Relaxed structures: Pb3ZrTi2O9

In Pb3ZrTi2O9, every Ti atom was replaced by Sn or Hf. Each began in the structure of Pb3ZrTi2O9, and the atoms and the lattice relaxed within its symmetry.

Pb3ZrTi2O9 (Pmm2), relaxed in r2SCAN (our DFT code):
{"group": "Pmm2", "cell": {"a": 3.966, "b": 11.791, "c": 4.368}, "sites": [["O", "1b", 0, 0.5, 0.4752], ["O", "1c", 0.5, 0, 0.4835], ["O", "1d", 0.5, 0.5, 0.0252], ["O", "2g", 0, 0.1625, 0.4927], ["O", "2h", 0.5, 0.163, 0.9848], ["O", "2h", 0.5, 0.3231, 0.4878], ["Pb", "1a", 0, 0, 0.1366], ["Pb", "2g", 0, 0.3251, 0.1354], ["Ti", "2h", 0.5, 0.1622, 0.5854], ["Zr", "1d", 0.5, 0.5, 0.5779]]}

Pb3ZrTi2O9 (Pmm2), relaxed in r2SCAN+rVV10 (our DFT code):
{"group": "Pmm2", "cell": {"a": 3.969, "b": 11.799, "c": 4.271}, "sites": [["O", "1b", 0, 0.5, 0.477], ["O", "1c", 0.5, 0, 0.4861], ["O", "1d", 0.5, 0.5, 0.0309], ["O", "2g", 0, 0.1625, 0.4954], ["O", "2h", 0.5, 0.1628, 0.9933], ["O", "2h", 0.5, 0.3228, 0.4904], ["Pb", "1a", 0, 0, 0.1279], ["Pb", "2g", 0, 0.3246, 0.1272], ["Ti", "2h", 0.5, 0.1622, 0.5821], ["Zr", "1d", 0.5, 0.5, 0.5718]]}

Pb3ZrTi2O9 (Pmm2), relaxed in WC (SIESTA):
{"group": "Pmm2", "cell": {"a": 3.99, "b": 11.853, "c": 4.201}, "sites": [["O", "1b", 0, 0.5, 0.4804], ["O", "1c", 0.5, 0, 0.495], ["O", "1d", 0.5, 0.5, 0.0325], ["O", "2g", 0, 0.1624, 0.5058], ["O", "2h", 0.5, 0.1625, 0.0041], ["O", "2h", 0.5, 0.3228, 0.4984], ["Pb", "1a", 0, 0, 0.1103], ["Pb", "2g", 0, 0.3239, 0.1084], ["Ti", "2h", 0.5, 0.1621, 0.5788], ["Zr", "1d", 0.5, 0.5, 0.5612]]}

Pb3ZrSn2O9 (Pmm2), unstable to distortion according to a learned potential, relaxed in r2SCAN (our DFT code):
{"group": "Pmm2", "cell": {"a": 4.108, "b": 12.277, "c": 4.172}, "sites": [["O", "1b", 0, 0.5, 0.4872], ["O", "1c", 0.5, 0, 0.4899], ["O", "1d", 0.5, 0.5, 0.0314], ["O", "2g", 0, 0.1653, 0.492], ["O", "2h", 0.5, 0.1657, 0.0329], ["O", "2h", 0.5, 0.3298, 0.4987], ["Pb", "1a", 0, 0, 0.1144], ["Pb", "2g", 0, 0.3297, 0.1217], ["Sn", "2h", 0.5, 0.1652, 0.5496], ["Zr", "1d", 0.5, 0.5, 0.5581]]}

Pb3ZrSn2O9 (Pmm2), unstable to distortion according to a learned potential, relaxed in r2SCAN+rVV10 (our DFT code):
{"group": "Pmm2", "cell": {"a": 4.094, "b": 12.238, "c": 4.156}, "sites": [["O", "1b", 0, 0.5, 0.487], ["O", "1c", 0.5, 0, 0.4909], ["O", "1d", 0.5, 0.5, 0.033], ["O", "2g", 0, 0.1653, 0.4931], ["O", "2h", 0.5, 0.1657, 0.034], ["O", "2h", 0.5, 0.3298, 0.4996], ["Pb", "1a", 0, 0, 0.1114], ["Pb", "2g", 0, 0.3298, 0.1186], ["Sn", "2h", 0.5, 0.1651, 0.5498], ["Zr", "1d", 0.5, 0.5, 0.5581]]}

Pb3ZrHf2O9 (Pmm2), unstable to distortion according to a learned potential, relaxed in PBEsol (our DFT code):
{"group": "Pmm2", "cell": {"a": 4.108, "b": 12.326, "c": 4.217}, "sites": [["Hf", "2h", 0.5, 0.1661, 0.5579], ["O", "1b", 0, 0.5, 0.4845], ["O", "1c", 0.5, 0, 0.4895], ["O", "1d", 0.5, 0.5, 0.0276], ["O", "2g", 0, 0.1665, 0.4904], ["O", "2h", 0.5, 0.1658, 0.0275], ["O", "2h", 0.5, 0.3324, 0.4881], ["Pb", "1a", 0, 0, 0.1253], ["Pb", "2g", 0, 0.3326, 0.1282], ["Zr", "1d", 0.5, 0.5, 0.5598]]}

Pb3ZrHf2O9 (Pmm2), unstable to distortion according to a learned potential, relaxed in r2SCAN+rVV10 (our DFT code):
{"group": "Pmm2", "cell": {"a": 4.112, "b": 12.34, "c": 4.214}, "sites": [["Hf", "2h", 0.5, 0.166, 0.5577], ["O", "1b", 0, 0.5, 0.4847], ["O", "1c", 0.5, 0, 0.49], ["O", "1d", 0.5, 0.5, 0.0281], ["O", "2g", 0, 0.1664, 0.4909], ["O", "2h", 0.5, 0.1657, 0.0276], ["O", "2h", 0.5, 0.3321, 0.4884], ["Pb", "1a", 0, 0, 0.1241], ["Pb", "2g", 0, 0.3324, 0.1274], ["Zr", "1d", 0.5, 0.5, 0.5597]]}

Pb3ZrHf2O9 (Pmm2), unstable to distortion according to a learned potential, relaxed in WC (SIESTA):
{"group": "Pmm2", "cell": {"a": 4.117, "b": 12.355, "c": 4.189}, "sites": [["Hf", "2h", 0.5, 0.1659, 0.5542], ["O", "1b", 0, 0.5, 0.4911], ["O", "1c", 0.5, 0, 0.4984], ["O", "1d", 0.5, 0.5, 0.0313], ["O", "2g", 0, 0.1663, 0.4996], ["O", "2h", 0.5, 0.1656, 0.0311], ["O", "2h", 0.5, 0.3319, 0.4962], ["Pb", "1a", 0, 0, 0.1081], ["Pb", "2g", 0, 0.3322, 0.112], ["Zr", "1d", 0.5, 0.5, 0.5556]]}

Pb3ZrHf2O9 (Pmm2), held on the lattice of Pb3ZrTi2O9, relaxed in r2SCAN (our DFT code):
{"group": "Pmm2", "cell": {"a": 3.966, "b": 11.791, "c": 4.368}, "sites": [["Hf", "2h", 0.5, 0.1662, 0.5805], ["O", "1b", 0, 0.5, 0.477], ["O", "1c", 0.5, 0, 0.4767], ["O", "1d", 0.5, 0.5, 0.0296], ["O", "2g", 0, 0.1665, 0.4832], ["O", "2h", 0.5, 0.166, 0.0271], ["O", "2h", 0.5, 0.3324, 0.4755], ["Pb", "1a", 0, 0, 0.123], ["Pb", "2g", 0, 0.3327, 0.1247], ["Zr", "1d", 0.5, 0.5, 0.5824]]}

Pb3ZrHf2O9 (Pmm2), held on the lattice of Pb3ZrTi2O9, relaxed in PBEsol (our DFT code):
{"group": "Pmm2", "cell": {"a": 3.958, "b": 11.769, "c": 4.29}, "sites": [["Hf", "2h", 0.5, 0.1663, 0.5781], ["O", "1b", 0, 0.5, 0.4784], ["O", "1c", 0.5, 0, 0.4778], ["O", "1d", 0.5, 0.5, 0.0354], ["O", "2g", 0, 0.1666, 0.4845], ["O", "2h", 0.5, 0.1661, 0.0335], ["O", "2h", 0.5, 0.3327, 0.4762], ["Pb", "1a", 0, 0, 0.1171], ["Pb", "2g", 0, 0.3329, 0.1187], ["Zr", "1d", 0.5, 0.5, 0.58]]}

Pb3ZrHf2O9 (Pmm2), held on the lattice of Pb3ZrTi2O9, relaxed in r2SCAN+rVV10 (our DFT code):
{"group": "Pmm2", "cell": {"a": 3.969, "b": 11.798, "c": 4.272}, "sites": [["Hf", "2h", 0.5, 0.1662, 0.5761], ["O", "1b", 0, 0.5, 0.479], ["O", "1c", 0.5, 0, 0.479], ["O", "1d", 0.5, 0.5, 0.0358], ["O", "2g", 0, 0.1665, 0.4857], ["O", "2h", 0.5, 0.1659, 0.0335], ["O", "2h", 0.5, 0.3324, 0.4774], ["Pb", "1a", 0, 0, 0.1164], ["Pb", "2g", 0, 0.3327, 0.1183], ["Zr", "1d", 0.5, 0.5, 0.5783]]}
